Relaxed structures: Zn7S3Se4

In Zn7S3Se4, one Se atom in 12 (site 2 of 4) was replaced by P, Cl or Bi. All runs used one cell of 42 atoms, in which the atoms and the lattice relaxed.

Zn7S3Se4 (R3m), relaxed in r2SCAN:
{"group": "R3m", "cell": {"a": 3.922, "c": 67.29}, "sites": [["S", "3a", 0, 0, 0.5367], ["S", "3a", 0, 0, 0.6768], ["S", "3a", 0, 0, 0.9647], ["Se", "3a", 0, 0, 0.107], ["Se", "3a", 0, 0, 0.251], ["Se", "3a", 0, 0, 0.3911], ["Se", "3a", 0, 0, 0.8229], ["Zn", "3a", 0, 0, 0.1434], ["Zn", "3a", 0, 0, 0.2874], ["Zn", "3a", 0, 0, 0.4274], ["Zn", "3a", 0, 0, 0.5713], ["Zn", "3a", 0, 0, 0.7115], ["Zn", "3a", 0, 0, 0.8594], ["Zn", "3a", 0, 0, 0.9995]]}

Zn7S3Se4 (R3m), relaxed in PBEsol:
{"group": "R3m", "cell": {"a": 3.899, "c": 66.904}, "sites": [["S", "3a", 0, 0, 0.5367], ["S", "3a", 0, 0, 0.6768], ["S", "3a", 0, 0, 0.9647], ["Se", "3a", 0, 0, 0.107], ["Se", "3a", 0, 0, 0.251], ["Se", "3a", 0, 0, 0.3911], ["Se", "3a", 0, 0, 0.823], ["Zn", "3a", 0, 0, 0.1434], ["Zn", "3a", 0, 0, 0.2875], ["Zn", "3a", 0, 0, 0.4274], ["Zn", "3a", 0, 0, 0.5713], ["Zn", "3a", 0, 0, 0.7114], ["Zn", "3a", 0, 0, 0.8595], ["Zn", "3a", 0, 0, 0.9995]]}

Zn7S3Se4 (R3m), relaxed in r2SCAN+rVV10:
{"group": "R3m", "cell": {"a": 3.905, "c": 67.01}, "sites": [["S", "3a", 0, 0, 0.5367], ["S", "3a", 0, 0, 0.6768], ["S", "3a", 0, 0, 0.9647], ["Se", "3a", 0, 0, 0.107], ["Se", "3a", 0, 0, 0.251], ["Se", "3a", 0, 0, 0.3911], ["Se", "3a", 0, 0, 0.8229], ["Zn", "3a", 0, 0, 0.1433], ["Zn", "3a", 0, 0, 0.2874], ["Zn", "3a", 0, 0, 0.4274], ["Zn", "3a", 0, 0, 0.5713], ["Zn", "3a", 0, 0, 0.7114], ["Zn", "3a", 0, 0, 0.8594], ["Zn", "3a", 0, 0, 0.9995]]}

P substituting for Se (site 2 of 4) in Zn7S3Se4 (R3m), 1 in 12, spin-polarized, relaxed in r2SCAN:
42
Lattice="5.8602 -3.3834 0.0013 -5.8605 -3.3839 -0.0006 1.9498 -1.1257 -22.4462" pbc="T T T"
Zn -0.003 -4.51 -22.413
Zn 3.904 -4.51 -22.415
Zn 1.95 -1.126 -22.415
S -0.003 -4.51 -20.074
S 3.904 -4.51 -20.075
S 1.95 -1.126 -20.075
Zn -1.957 -3.382 -19.353
Zn 1.95 -3.381 -19.353
Zn 5.857 -3.382 -19.352
Se -1.957 -3.382 -16.9
Se 1.95 -3.382 -16.901
Se 5.857 -3.382 -16.9
Zn 1.95 -5.637 -16.017
Zn -0.003 -2.254 -16.017
Zn 3.904 -2.254 -16.017
S 1.95 -5.637 -13.689
S -0.002 -2.254 -13.69
S 3.904 -2.255 -13.689
Zn -3.909 -4.509 -12.964
Zn -0.005 -4.509 -12.963
Zn 3.904 -4.511 -12.962
Se -3.896 -4.503 -10.515
Se -0.016 -4.503 -10.514
Se 3.904 -4.525 -10.514
Zn 1.951 -3.382 -9.643
Zn 5.858 -3.382 -9.643
Zn -1.957 -3.382 -9.521
Se 0 -6.766 -7.194
P -1.953 -3.384 -7.227
Se 1.952 -3.384 -7.194
Zn 2.053 -5.697 -6.37
Zn -1.956 -5.521 -6.371
Zn -0.104 -2.313 -6.371
Se 1.949 -5.637 -3.91
Se 0.006 -2.253 -3.91
Se 3.908 -2.263 -3.91
Zn -3.897 -4.507 -3.025
Zn -0.008 -4.507 -3.025
Zn 3.908 -4.522 -3.024
S 0 -4.512 -0.693
S 3.907 -4.512 -0.692
S 1.954 -1.128 -0.692

P substituting for Se (site 2 of 4) in Zn7S3Se4 (R3m), 1 in 12, spin-polarized, relaxed in PBEsol:
42
Lattice="5.8262 -3.3637 0.0013 -5.8261 -3.3635 -0.0006 1.9383 -1.1191 -22.3094" pbc="T T T"
Zn -0.004 -4.483 -22.278
Zn 3.88 -4.483 -22.28
Zn 1.938 -1.119 -22.28
S -0.004 -4.483 -19.951
S 3.881 -4.483 -19.952
S 1.939 -1.119 -19.953
Zn -1.946 -3.361 -19.239
Zn 1.939 -3.361 -19.239
Zn 5.823 -3.362 -19.238
Se -1.945 -3.362 -16.8
Se 1.939 -3.362 -16.8
Se 5.823 -3.362 -16.799
Zn 1.939 -5.604 -15.916
Zn -0.003 -2.241 -15.917
Zn 3.881 -2.241 -15.916
S 1.939 -5.604 -13.604
S -0.002 -2.241 -13.605
S 3.882 -2.241 -13.604
Zn -3.886 -4.483 -12.886
Zn -0.003 -4.483 -12.885
Zn 3.882 -4.484 -12.885
Se -3.872 -4.476 -10.452
Se -0.016 -4.476 -10.451
Se 3.882 -4.5 -10.451
Zn 1.94 -3.362 -9.58
Zn 5.824 -3.363 -9.58
Zn -1.945 -3.362 -9.464
P -1.942 -3.364 -7.181
Se 1.941 -3.364 -7.148
Se 5.826 -3.363 -7.147
Zn 2.041 -5.663 -6.334
Zn -1.943 -5.49 -6.334
Zn -0.101 -2.299 -6.334
Se 1.936 -5.603 -3.888
Se 3.884 -2.25 -3.888
Se 0.007 -2.239 -3.889
Zn -3.874 -4.479 -3.004
Zn -0.009 -4.479 -3.004
Zn 3.884 -4.496 -3.002
S 0 -4.485 -0.686
S 3.884 -4.485 -0.685
S 1.942 -1.121 -0.685

P substituting for Se (site 2 of 4) in Zn7S3Se4 (R3m), 1 in 12, spin-polarized, relaxed in r2SCAN+rVV10:
42
Lattice="5.835 -3.3688 0.0014 -5.8353 -3.3694 -0.0007 1.9411 -1.1207 -22.3534" pbc="T T T"
Zn -0.003 -4.49 -22.322
Zn 3.886 -4.49 -22.323
Zn 1.942 -1.121 -22.324
S -0.004 -4.49 -19.991
S 3.886 -4.49 -19.992
S 1.942 -1.121 -19.992
Zn -1.949 -3.367 -19.274
Zn 1.942 -3.367 -19.274
Zn 5.831 -3.367 -19.273
Se -1.948 -3.367 -16.832
Se 1.942 -3.367 -16.832
Se 5.832 -3.367 -16.832
Zn -0.003 -2.244 -15.95
Zn 1.941 -5.613 -15.95
Zn 3.887 -2.244 -15.95
S 1.941 -5.613 -13.632
S -0.003 -2.244 -13.633
S 3.887 -2.245 -13.632
Zn -3.892 -4.49 -12.911
Zn -0.004 -4.49 -12.91
Zn 3.887 -4.491 -12.909
Se -3.88 -4.483 -10.473
Se -0.016 -4.483 -10.472
Se 3.887 -4.505 -10.472
Zn 1.942 -3.367 -9.601
Zn 5.832 -3.367 -9.6
Zn -1.949 -3.367 -9.484
Se 0 -6.737 -7.163
P -1.945 -3.369 -7.198
Se 1.944 -3.369 -7.163
Zn 2.043 -5.672 -6.343
Zn -1.948 -5.498 -6.343
Zn -0.103 -2.303 -6.343
Se 1.94 -5.612 -3.895
Se 3.891 -2.254 -3.894
Se 0.007 -2.243 -3.895
Zn -3.88 -4.488 -3.011
Zn -0.009 -4.487 -3.012
Zn 3.891 -4.503 -3.01
S 0 -4.492 -0.689
S 3.891 -4.493 -0.688
S 1.946 -1.123 -0.688

Cl substituting for Se (site 2 of 4) in Zn7S3Se4 (R3m), 1 in 12, relaxed in r2SCAN:
42
Lattice="5.9022 -3.4076 0.0019 -5.9041 -3.411 -0.0009 1.962 -1.1328 -22.497" pbc="T T T"
Zn -0.005 -4.544 -22.44
Zn 3.93 -4.542 -22.439
Zn 1.963 -1.134 -22.439
S -0.004 -4.544 -20.104
S 3.931 -4.542 -20.104
S 1.963 -1.134 -20.105
Zn -1.973 -3.407 -19.402
Zn 1.963 -3.406 -19.397
Zn 5.898 -3.405 -19.396
Se -1.974 -3.407 -16.939
Se 1.963 -3.406 -16.932
Se 5.898 -3.405 -16.931
Zn -1.974 -5.677 -16.075
Zn 1.963 -5.68 -16.074
Zn -0.008 -2.271 -16.075
S -1.974 -5.674 -13.726
S 1.967 -5.682 -13.725
S -0.011 -2.274 -13.726
Zn -0.001 -4.546 -13.066
Zn 3.929 -4.535 -13.066
Zn 1.957 -1.136 -13.067
Se 0.008 -4.551 -10.556
Se 3.931 -4.526 -10.557
Se 1.95 -1.142 -10.558
Zn -1.974 -3.407 -9.845
Zn 1.963 -3.406 -9.707
Zn 5.898 -3.405 -9.706
Cl -1.973 -3.407 -7.203
Se 1.967 -3.407 -7.236
Se 5.9 -3.409 -7.235
Zn 1.881 -5.633 -6.288
Zn 3.933 -2.357 -6.288
Zn 0.073 -2.229 -6.289
Se -1.967 -5.671 -3.882
Se 1.979 -5.689 -3.882
Se -0.009 -2.28 -3.882
Zn 0.011 -4.553 -2.979
Zn 3.936 -4.533 -2.978
Zn 1.958 -1.143 -2.979
S 0.002 -4.548 -0.671
S 3.936 -4.546 -0.669
S 1.969 -1.137 -0.67

Cl substituting for Se (site 2 of 4) in Zn7S3Se4 (R3m), 1 in 12, relaxed in PBEsol:
42
Lattice="5.8649 -3.3861 0.0023 -5.8673 -3.3902 -0.0011 1.9484 -1.1249 -22.3629" pbc="T T T"
Zn -0.006 -4.515 -22.307
Zn 3.905 -4.513 -22.305
Zn 1.95 -1.126 -22.306
S -0.005 -4.516 -19.983
S 3.905 -4.513 -19.983
S 1.95 -1.127 -19.984
Zn -1.962 -3.386 -19.289
Zn 1.949 -3.385 -19.284
Zn 5.86 -3.383 -19.282
Se -1.963 -3.385 -16.841
Se 1.949 -3.384 -16.834
Se 5.86 -3.383 -16.833
Zn -1.963 -5.641 -15.976
Zn 1.948 -5.643 -15.975
Zn -0.009 -2.257 -15.976
S -1.963 -5.639 -13.644
S 1.952 -5.646 -13.643
S -0.011 -2.259 -13.644
Zn -0.004 -4.516 -12.988
Zn 3.903 -4.508 -12.989
Zn 1.944 -1.127 -12.99
Se 0.007 -4.522 -10.498
Se 3.905 -4.497 -10.499
Se 1.936 -1.135 -10.501
Zn -1.964 -3.385 -9.772
Zn 1.949 -3.385 -9.649
Zn 5.86 -3.383 -9.648
Cl -1.963 -3.385 -7.166
Se 1.954 -3.385 -7.196
Se 5.863 -3.387 -7.195
Zn 1.878 -5.603 -6.253
Zn 3.908 -2.333 -6.252
Zn 0.064 -2.219 -6.253
Se 1.968 -5.655 -3.857
Se -1.955 -5.635 -3.856
Se -0.01 -2.267 -3.856
Zn 0.012 -4.525 -2.958
Zn 3.91 -4.504 -2.956
Zn 1.945 -1.136 -2.957
S 0.002 -4.52 -0.663
S 3.912 -4.517 -0.66
S 1.957 -1.131 -0.661

Cl substituting for Se (site 2 of 4) in Zn7S3Se4 (R3m), 1 in 12, relaxed in r2SCAN+rVV10:
42
Lattice="5.8764 -3.3927 0.0019 -5.8784 -3.3962 -0.0009 1.9534 -1.1278 -22.3883" pbc="T T T"
Zn -0.004 -4.524 -22.333
Zn 3.913 -4.522 -22.332
Zn 1.955 -1.129 -22.333
S -0.003 -4.525 -20.005
S 3.914 -4.522 -20.005
S 1.955 -1.13 -20.006
Zn -1.964 -3.393 -19.308
Zn 1.954 -3.392 -19.303
Zn 5.873 -3.391 -19.302
Se -1.965 -3.392 -16.856
Se 1.954 -3.391 -16.849
Se 5.872 -3.391 -16.848
Zn -1.965 -5.653 -15.994
Zn 1.954 -5.655 -15.993
Zn -0.008 -2.262 -15.994
S 1.958 -5.657 -13.655
S -1.965 -5.649 -13.656
S -0.01 -2.263 -13.656
Zn -0.003 -4.525 -13
Zn 3.911 -4.517 -13
Zn 1.949 -1.13 -13.001
Se 0.006 -4.53 -10.505
Se 3.913 -4.508 -10.506
Se 1.943 -1.136 -10.507
Zn -1.967 -3.391 -9.78
Zn 1.954 -3.391 -9.661
Zn 5.872 -3.39 -9.66
Cl -1.968 -3.39 -7.183
Se 1.957 -3.392 -7.204
Se 5.875 -3.393 -7.203
Zn 1.884 -5.614 -6.266
Zn 3.915 -2.344 -6.263
Zn 0.069 -2.22 -6.264
Se 1.972 -5.665 -3.868
Se -1.959 -5.646 -3.866
Se -0.01 -2.271 -3.866
Zn 0.012 -4.534 -2.967
Zn 3.918 -4.513 -2.965
Zn 1.949 -1.137 -2.966
S 0.002 -4.528 -0.667
S 3.919 -4.526 -0.665
S 1.961 -1.132 -0.666

Bi substituting for Se (site 2 of 4) in Zn7S3Se4 (R3m), 1 in 12, spin-polarized, relaxed in r2SCAN:
42
Lattice="5.8949 -3.4034 -0.0004 -5.8971 -3.4072 0.0002 1.9662 -1.1352 -22.6789" pbc="T T T"
Zn 0.001 -4.542 -22.588
Zn 3.931 -4.54 -22.603
Zn 1.966 -1.136 -22.603
S 0.001 -4.542 -20.253
S 3.931 -4.539 -20.263
S 1.966 -1.136 -20.263
Zn -1.967 -3.406 -19.552
Zn 1.967 -3.404 -19.544
Zn 5.896 -3.406 -19.545
Se -1.966 -3.406 -17.102
Se 1.966 -3.405 -17.092
Se 5.896 -3.405 -17.092
Zn -1.966 -5.672 -16.226
Zn 1.968 -5.677 -16.226
Zn -0.004 -2.273 -16.226
S -1.966 -5.661 -13.897
S 1.977 -5.683 -13.896
S -0.013 -2.278 -13.897
Zn 0.019 -4.552 -13.184
Zn 3.93 -4.516 -13.183
Zn 1.945 -1.147 -13.183
Se 0.032 -4.56 -10.729
Se 3.931 -4.501 -10.729
Se 1.932 -1.155 -10.729
Zn -1.967 -3.406 -9.972
Zn -0.001 -6.81 -9.799
Zn 1.964 -3.406 -9.799
Bi -1.965 -3.407 -7.367
Se 0.002 -6.803 -7.288
Se 1.959 -3.412 -7.288
Zn 1.867 -5.619 -6.268
Zn 3.921 -2.377 -6.281
Zn 0.089 -2.208 -6.281
Se 1.946 -5.665 -3.834
Se 0.022 -2.259 -3.84
Se 3.932 -2.294 -3.841
Zn 3.933 -4.553 -2.966
Zn -3.918 -4.538 -2.965
Zn -0.014 -4.533 -2.968
S -3.926 -4.539 -0.635
S -0.006 -4.538 -0.637
S 3.93 -4.546 -0.636

Bi substituting for Se (site 2 of 4) in Zn7S3Se4 (R3m), 1 in 12, spin-polarized, relaxed in PBEsol:
42
Lattice="5.8595 -3.383 0 -5.8597 -3.3834 0 1.9532 -1.1277 -22.5555" pbc="T T T"
Zn 0.001 -4.512 -22.462
Zn 3.906 -4.51 -22.479
Zn 1.953 -1.128 -22.479
S 3.906 -4.51 -20.152
S 1.952 -1.128 -20.152
S 0.001 -4.512 -20.14
Zn -1.955 -3.382 -19.449
Zn 1.955 -3.382 -19.441
Zn 5.859 -3.385 -19.441
Se -1.954 -3.383 -17.013
Se 1.954 -3.383 -17.001
Se 5.859 -3.384 -17.001
Zn -1.953 -5.634 -16.137
Zn 1.957 -5.641 -16.137
Zn -0.004 -2.258 -16.137
S -1.953 -5.622 -13.821
S 1.967 -5.647 -13.821
S -0.015 -2.264 -13.821
Zn 0.021 -4.523 -13.117
Zn 3.906 -4.486 -13.117
Zn 1.932 -1.14 -13.117
Se 0.035 -4.531 -10.674
Se 3.906 -4.47 -10.675
Se 1.918 -1.148 -10.675
Zn -1.954 -3.383 -9.932
Zn 1.953 -3.383 -9.741
Zn 5.86 -3.383 -9.741
Se 0.001 -6.765 -7.251
Bi -1.953 -3.383 -7.338
Se 1.952 -3.385 -7.251
Zn 1.859 -5.584 -6.236
Zn 3.904 -2.364 -6.239
Zn 0.093 -2.2 -6.239
Se 1.934 -5.628 -3.815
Se 3.907 -2.279 -3.816
Se 0.02 -2.244 -3.816
Zn -3.894 -4.505 -2.943
Zn -0.012 -4.504 -2.943
Zn 3.907 -4.525 -2.943
S -3.901 -4.508 -0.627
S -0.005 -4.508 -0.627
S 3.906 -4.518 -0.627

Bi substituting for Se (site 2 of 4) in Zn7S3Se4 (R3m), 1 in 12, spin-polarized, relaxed in r2SCAN+rVV10:
42
Lattice="5.8683 -3.3881 -0.0003 -5.8702 -3.3914 0.0001 1.957 -1.1299 -22.5857" pbc="T T T"
Zn 0.001 -4.521 -22.494
Zn 3.913 -4.519 -22.511
Zn 1.957 -1.13 -22.511
S 0.001 -4.521 -20.168
S 3.913 -4.518 -20.18
S 1.956 -1.131 -20.179
Zn -1.958 -3.39 -19.473
Zn 1.958 -3.389 -19.465
Zn 5.869 -3.391 -19.465
Se -1.957 -3.39 -17.034
Se 1.957 -3.389 -17.022
Se 5.869 -3.389 -17.022
Zn 1.959 -5.651 -16.159
Zn -1.957 -5.646 -16.159
Zn -0.004 -2.263 -16.159
S 1.969 -5.657 -13.838
S -1.958 -5.634 -13.838
S -0.014 -2.268 -13.838
Zn 0.019 -4.532 -13.131
Zn 3.912 -4.494 -13.131
Zn 1.935 -1.142 -13.13
Se 0.034 -4.54 -10.686
Se 3.913 -4.478 -10.686
Se 1.921 -1.151 -10.686
Zn -1.958 -3.39 -9.939
Zn -0.001 -6.779 -9.754
Zn 1.955 -3.39 -9.754
Se 0.002 -6.772 -7.26
Bi -1.957 -3.391 -7.343
Se 1.951 -3.396 -7.26
Zn 3.904 -2.366 -6.253
Zn 0.088 -2.199 -6.253
Zn 1.86 -5.594 -6.24
Se 1.938 -5.639 -3.818
Se 3.914 -2.284 -3.825
Se 0.022 -2.249 -3.825
Zn -3.899 -4.517 -2.952
Zn -0.014 -4.512 -2.954
Zn 3.916 -4.534 -2.952
S -3.907 -4.518 -0.631
S -0.005 -4.517 -0.633
S 3.913 -4.526 -0.631
